Crystal record: Mn9Zn3O16 (C2)

The starting structure is Materials Project mp-1221877.

VASP relaxed the atoms and the lattice in PBE+U, with PBE PAW potentials (O, Mn_pv, Zn), a 520 eV cutoff, Gaussian smearing of 0.05 eV, U = 3.9 eV on Mn d and 4×4×3 k-points along the computed cell's own vectors. r2SCAN was run once at that geometry, with no U, from the same starting spins. The spins are collinear and spin–orbit coupling is left out, so no moment has an orbital part. An atom's moment is the part within a sphere round it, so the atoms' moments needn't add up to the cell's. In a test, such moments on V to Ni lay typically 0.2 to 0.4 μB from measured ordered moments. In a test, a search of spin orders like the one below ended with antiparallel spins for three in four known antiferromagnets, and with parallel ones for seven in eight ferromagnets.

Computing times, on virtual CPUs of a shared Intel Xeon server
Method | k-points | Work | Runs | Total CPU time
PBE+U (VASP) | 4×4×3 | 1 cell of 28 atoms, relaxed | 6 | 3.5 h
r2SCAN (VASP) | 4×4×3 | 1 cell of 28 atoms, fixed geometry | 1 | 81 min
A total includes any relaxation, mostly from another method's geometry, and further runs for band edges, spin states, other properties or references, whose cells and meshes can differ.

The relaxed crystal lies within 0.1 Å of the higher symmetry C222. In a test of crystals so near a higher symmetry, about one in twenty had stopped over 1 meV per atom short of its minimum. The PBE+U formation energy is against the pure elements, each relaxed by the same method but with no U on Mn. It includes the fitted corrections of Wang et al. (2021) that the Materials Project uses: −0.687 eV for each O and −1.668 eV for each Mn. In a test on known compounds, such values lay typically 0.05 eV per atom from measured enthalpies, and over 0.18 in one case of ten. It doesn't show whether the crystal is stable against other compounds.

The crystal is monoclinic (C2). Its 28-atom cell in POSCAR format:
Mn9Zn3O16
1.0
5.8211 -0.0258 -0.0018
-0.0258 5.8211 0.0018
-0.0029 0.0029 9.4445
O Mn Zn
16 9 3
Direct
0.9994 0.2276 0.12
0.5008 0.7256 0.6196
0.7791 0.4987 0.8645
0.2736 0.9995 0.3715
0.2232 0.5007 0.8647
0.7259 0.0009 0.3716
0.9975 0.7734 0.1201
0.4994 0.2742 0.6199
0.9995 0.2736 0.6285
0.4987 0.7791 0.1355
0.2276 0.9994 0.88
0.7256 0.5008 0.3804
0.7734 0.9975 0.8799
0.2742 0.4994 0.3801
0.0009 0.7259 0.6284
0.5007 0.2232 0.1353
0.0008 0.2479 0.8715
0.4999 0.7506 0.3764
0.7506 0.4999 0.6236
0.2479 0.0008 0.1285
0.7498 0.0007 0.1274
0.2497 0.4999 0.624
0.0007 0.7498 0.8726
0.4999 0.2497 0.376
0.5013 0.5013 0
0.9999 0.9999 0.5
0.5004 0.9995 0.7488
0.9995 0.5004 0.2512

Spin moments in μB, in the same order of atoms:
PBE+U: 0.04 0.04 0.04 0.04 −0.03 −0.04 −0.03 −0.04 0.04 0.04 0.04 0.04 −0.03 −0.04 −0.04 −0.03 3.88 3.85 3.85 3.88 −3.82 −3.85 −3.82 −3.85 4.56 0.00 0.00 0.00
r2SCAN: 0.05 0.05 0.06 0.05 −0.03 −0.05 −0.04 −0.05 0.05 0.06 0.05 0.05 −0.04 −0.05 −0.05 −0.03 3.76 3.72 3.72 3.76 −3.68 −3.71 −3.68 −3.71 4.43 0.00 0.00 0.00

Property | Method and value
Net spin moment of the 28-atom cell | PBE+U gives 5.00 μB, r2SCAN gives 5.00 μB
Formation energy | PBE+U gives −2.000 eV/atom
Volume | PBE+U gives 11.43 Å³ per atom

In PBE+U the state given has antiparallel spins that don't cancel, and a gap at the computed k-points. Its spins started with sizes of 5 μB on Mn. The crystal was first relaxed from a start with parallel spins, and two other patterns of signs were then tried at that geometry. The lower lay 31 meV per atom of Mn below the first state, so it was relaxed in its turn and is the one given. The first had parallel spins, with a net moment of 37.00 μB for this cell. An order that wasn't tried may lie lower. The relaxation kept the symmetry of the atoms and their starting spins. Any distortions of under 0.02 Å were then averaged out. The crystal started in the space group P-4m2 and ended in C2. That change may belong to this one state at 0 K, and need not be seen in a sample.